Relaxed structures: Bi2MoO6

The amount of Sn in Bi2MoO6 was varied, by putting it in place of one Bi atom in cells of 36 and 18 atoms. In each cell the atoms and the lattice relaxed.

Bi2MoO6 (P42/mnm), relaxed in PBE0:
{"group": "P4_2/mnm", "cell": {"a": 5.0, "c": 10.4}, "sites": [["Bi", "4e", 0, 0, 0.3399], ["Mo", "2a", 0, 0, 0], ["O", "4f", 0.2176, 0.7824, 0.5], ["O", "8j", 0.1803, 0.8197, 0.1328]]}

Sn substituting for Bi in Bi2MoO6 (P42/mnm), 12.5% Sn, spin-polarized, relaxed in r2SCAN:
36
Lattice="-4.9895 4.9895 0 -4.9755 -4.9755 0 -0.007 4.9825 10.315" pbc="T T T"
O -8.576 1.403 0.074
O -6.379 3.6 0.074
Mo -4.989 4.989 0.117
O -4.074 -0.901 1.369
O -5.891 0.915 1.369
Bi -2.495 2.495 1.749
O -0.861 0.861 1.789
Bi -7.477 2.502 1.774
O -4.128 4.128 1.789
Bi -4.982 0.007 3.338
Sn -4.989 4.989 3.471
O -6.563 -1.573 3.632
O -3.402 1.587 3.632
O -8.463 1.516 3.724
O -6.491 3.488 3.724
O -3.931 3.931 4.974
O -6.048 6.048 4.974
O -3.906 -1.07 5.145
O -6.059 1.084 5.145
Mo -2.495 2.495 5.073
Mo -7.477 2.502 5.155
O -3.4 1.59 6.441
O -1.59 3.4 6.441
O -8.379 1.6 6.526
O -6.576 3.403 6.526
Bi -4.982 0.007 6.705
Bi -4.989 4.989 6.744
Bi -7.477 2.502 8.675
Bi -2.495 2.495 8.703
O -4.08 4.08 8.822
O -5.899 5.899 8.822
O -5.927 0.952 9.215
O -9.027 4.052 9.215
O -6.358 3.621 10.246
O -3.621 6.358 10.246
Mo -4.989 4.989 10.251

Sn substituting for Bi in Bi2MoO6 (P42/mnm), 12.5% Sn, spin-polarized, relaxed in PBEsol:
36
Lattice="-4.991 4.991 0 -4.9791 -4.9791 0 -0.0059 4.985 10.2011" pbc="T T T"
O -8.601 1.381 0.065
O -6.36 3.622 0.065
Mo -4.991 4.991 0.078
O -4.077 -0.902 1.378
O -5.893 0.914 1.378
O -0.866 0.865 1.736
Bi -7.48 2.501 1.72
Bi -2.495 2.495 1.692
O -4.125 4.125 1.736
Bi -4.985 0.006 3.327
Sn -4.991 4.991 3.422
O -6.563 -1.572 3.62
O -3.407 1.584 3.62
O -8.458 1.524 3.689
O -6.503 3.479 3.689
O -3.923 3.923 4.929
O -6.059 6.059 4.929
Mo -2.495 2.495 5.013
O -3.886 -1.093 5.107
O -6.084 1.105 5.107
Mo -7.48 2.501 5.095
O -3.395 1.596 6.444
O -1.596 3.395 6.444
O -8.38 1.602 6.495
O -6.581 3.401 6.495
Bi -4.985 0.006 6.704
Bi -4.991 4.991 6.691
Bi -7.48 2.501 8.53
Bi -2.495 2.495 8.52
O -4.084 4.084 8.717
O -5.898 5.898 8.717
O -5.914 0.935 8.999
O -9.047 4.068 8.999
Mo -4.991 4.991 10.146
O -6.36 3.622 10.162
O -3.622 6.36 10.162

Sn substituting for Bi in Bi2MoO6 (P42/mnm), 25% Sn, spin-polarized, relaxed in r2SCAN:
18
Lattice="4.959 -0.0254 0 -0.0254 4.959 0 0 0 10.2174" pbc="T T T"
Mo 0 0 0.044
O 1.368 1.368 0.017
O 3.565 3.565 0.017
O 4.095 0.838 1.706
Bi 2.467 2.467 1.731
O 0.838 4.095 1.706
Sn 0 0 3.36
O 1.478 1.478 3.613
O 3.456 3.456 3.613
O 3.943 0.99 4.925
O 0.99 3.943 4.925
Mo 2.467 2.467 4.993
O 1.572 1.572 6.409
O 3.361 3.361 6.409
Bi 0 0 6.579
Bi 2.467 2.467 8.545
O 4.019 0.915 9.019
O 0.915 4.019 9.019

Sn substituting for Bi in Bi2MoO6 (P42/mnm), 25% Sn, spin-polarized, relaxed in PBEsol:
18
Lattice="4.9498 -0.0154 0 -0.0154 4.9498 0 0 0 10.1018" pbc="T T T"
Mo 0 0 0.039
O 1.356 1.356 0.022
O 3.578 3.578 0.022
O 4.084 0.85 1.667
Bi 2.467 2.467 1.715
O 0.85 4.084 1.667
Sn 0 0 3.35
O 1.489 1.489 3.59
O 3.446 3.446 3.59
O 3.896 1.038 4.887
O 1.038 3.896 4.887
Mo 2.467 2.467 4.971
O 1.577 1.577 6.382
O 3.358 3.358 6.382
Bi 0 0 6.635
Bi 2.467 2.467 8.444
O 4.044 0.891 8.757
O 0.891 4.044 8.757

Sn substituting for Bi in Bi2MoO6 (P42/mnm), 25% Sn, spin-polarized, relaxed in PBE0:
18
Lattice="4.9615 -0.0277 0 -0.0277 4.9615 0 0 0 10.2215" pbc="T T T"
Mo 0 0 0.057
O 4.105 0.829 1.698
O 0.829 4.105 1.698
Bi 2.467 2.467 1.796
Sn 0 0 3.356
O 1.479 1.479 3.575
O 3.455 3.455 3.575
O 3.955 0.979 4.923
O 0.979 3.955 4.923
Mo 2.467 2.467 5.02
O 1.564 1.564 6.365
O 3.37 3.37 6.365
Bi 0 0 6.538
Bi 2.467 2.467 8.626
O 4.014 0.92 9.084
O 0.92 4.014 9.084
O 1.358 1.358 10.211
O 3.576 3.576 10.211
